Relaxed structures: Ti3In

In Ti3In, every In atom was replaced by Zn, Ga or Pb. Each began in the structure of Ti3In, and the atoms and the lattice relaxed within its symmetry.

Ti3In (I4/mmm), relaxed in r2SCAN (VASP):
{"group": "I4/mmm", "cell": {"a": 4.053, "c": 8.78}, "sites": [["In", "2b", 0, 0, 0.5], ["Ti", "2a", 0, 0, 0], ["Ti", "4d", 0, 0.5, 0.25]]}

Ti3In (I4/mmm), relaxed in PBEsol (VASP):
{"group": "I4/mmm", "cell": {"a": 4.019, "c": 8.632}, "sites": [["In", "2b", 0, 0, 0.5], ["Ti", "2a", 0, 0, 0], ["Ti", "4d", 0, 0.5, 0.25]]}

Ti3Zn (I4/mmm), relaxed in r2SCAN (VASP):
{"group": "I4/mmm", "cell": {"a": 3.927, "c": 8.348}, "sites": [["Ti", "2a", 0, 0, 0], ["Ti", "4d", 0, 0.5, 0.25], ["Zn", "2b", 0, 0, 0.5]]}

Ti3Zn (I4/mmm), relaxed in PBEsol (VASP):
{"group": "I4/mmm", "cell": {"a": 3.891, "c": 8.209}, "sites": [["Ti", "2a", 0, 0, 0], ["Ti", "4d", 0, 0.5, 0.25], ["Zn", "2b", 0, 0, 0.5]]}

Ti3Ga (I4/mmm), relaxed in r2SCAN (VASP):
{"group": "I4/mmm", "cell": {"a": 3.899, "c": 8.548}, "sites": [["Ga", "2b", 0, 0, 0.5], ["Ti", "2a", 0, 0, 0], ["Ti", "4d", 0, 0.5, 0.25]]}

Ti3Pb (I4/mmm), relaxed in PBEsol (VASP):
{"group": "I4/mmm", "cell": {"a": 4.043, "c": 8.796}, "sites": [["Pb", "2b", 0, 0, 0.5], ["Ti", "2a", 0, 0, 0], ["Ti", "4d", 0, 0.5, 0.25]]}
